Crystal record: Mg6S3Se2Te (R3m)

Mg6S3Se2Te was derived from Zn6S3Se2Te (R3m; itself made from ZnS by substitution) by replacing Zn by Mg.

r2SCAN: meta-GGA DFT (VASP), gave the structure
HSE06: hybrid DFT (VASP), at the r2SCAN geometry
PBEsol: plane-wave DFT (VASP), relaxed for itself

Computing times, on virtual CPUs of a shared Intel Xeon server
Method | k-points | One run
r2SCAN (VASP) | 9×9×9 | 6 min on 16 CPUs
PBEsol (VASP) | 9×9×9 | 3.8 min on 4 CPUs
HSE06 (VASP) | 5×5×5 | 37 min on 16 CPUs
One run is the wall time to compute the 12-atom cell from scratch, at fixed geometry with those k-points, plus any analysis of its bands, orbitals and charges, which differs between methods.

Spin-orbit coupling is left out of the properties listed below, though the crystal holds Te. The formation energy's elemental references include the S8 molecule.

{"space_group": "R3m (No. 160, hexagonal axes)", "abc_angstrom": [4.159, 4.159, 61.126], "angles": [90, 90, 120], "sites": [["S", "3a", 0, 0, 0.958], ["S", "3a", 0, 0, 0.7936], ["S", "3a", 0, 0, 0.6763], ["Mg", "3a", 0, 0, 0.4485], ["Mg", "3a", 0, 0, 0.8337], ["Mg", "3a", 0, 0, 0.6133], ["Mg", "3a", 0, 0, 0.7163], ["Mg", "3a", 0, 0, 0.9979], ["Mg", "3a", 0, 0, 0.2235], ["Se", "3a", 0, 0, 0.5712], ["Se", "3a", 0, 0, 0.1814], ["Te", "3a", 0, 0, 0.4029]]}

Property | r2SCAN | HSE06 | PBEsol
Band gap (eV) | 1.98 | 2.24 | 1.28
Formation energy (eV/atom) | −1.459 | n/a | −1.220
Volume per atom (Å³) | 25.43 | n/a | 25.32
Harmonic-mean electron mass (m_e) | 0.253 | n/a | 0.220
Harmonic-mean hole mass (m_e) | 0.50 | n/a | 0.46

In r2SCAN the gap is direct; the valence edge is mainly Te p; the conduction edge is mainly S s and Mg s.

At 0 K, the machine-learned potential MACE-MPA-0 finds no imaginary vibration in a supercell of 48 atoms.